Relaxed structures: GaSe

In a sheet of GaSe, every Se atom was replaced by S or Te. Each began in the structure of GaSe, and the atoms and the in-plane lattice relaxed within its symmetry.

A sheet of GaSe, relaxed in PBEsol (GPAW):
4
Lattice="3.7526 0 0 -1.8763 3.2498 0 0 0 17.8049" pbc="T T F"
Se 1.876 1.083 6.497
Ga 0 2.167 7.682
Ga 0 2.167 10.123
Se 1.876 1.083 11.308

A sheet of GaSe, relaxed in LDA (VASP):
4
Lattice="3.7078 0 0 -1.8539 3.2111 0 0 0 17.8049" pbc="T T F"
Se 1.854 1.07 6.534
Ga 0 2.141 7.701
Ga 0 2.141 10.104
Se 1.854 1.07 11.271

A sheet of GaSe, relaxed in PBE+D3 (CP2K):
4
Lattice="3.8042 0 0 -1.9021 3.2945 0 0 0 17.8049" pbc="T T F"
Se 1.902 1.098 6.506
Ga 0 2.196 7.684
Ga 0 2.196 10.121
Se 1.902 1.098 11.298

A sheet of GaS, relaxed in PBE+D3 (CP2K):
4
Lattice="3.6099 0 0 -1.805 3.1263 0 0 0 17.597" pbc="T T F"
S 1.805 1.042 6.489
Ga 0 2.084 7.579
Ga 0 2.084 10.018
S 1.805 1.042 11.108

A sheet of GaTe, relaxed in LDA (VASP):
4
Lattice="4.0169 0 0 -2.0085 3.4788 0 0 0 18.1209" pbc="T T F"
Te 2.008 1.16 6.599
Ga 0 2.319 7.861
Ga 0 2.319 10.26
Te 2.008 1.16 11.522

A sheet of GaTe, relaxed in PBE+D3 (CP2K):
4
Lattice="4.1272 0 0 -2.0636 3.5743 0 0 0 18.1209" pbc="T T F"
Te 2.064 1.191 6.561
Ga 0 2.383 7.836
Ga 0 2.383 10.285
Te 2.064 1.191 11.56

A sheet of GaTe, held on the lattice of GaSe, relaxed in PBEsol (GPAW):
4
Lattice="3.7526 0 0 -1.8763 3.2499 0 0 0 17.8049" pbc="T T F"
Te 1.876 1.083 6.271
Ga 0 2.167 7.691
Ga 0 2.167 10.114
Te 1.876 1.083 11.534

A sheet of GaTe, held on the lattice of GaSe, relaxed in PBE+D3 (CP2K):
4
Lattice="3.8042 0 0 -1.9021 3.2945 0 0 0 17.8049" pbc="T T F"
Te 1.902 1.098 6.271
Ga 0 2.196 7.692
Ga 0 2.196 10.113
Te 1.902 1.098 11.534
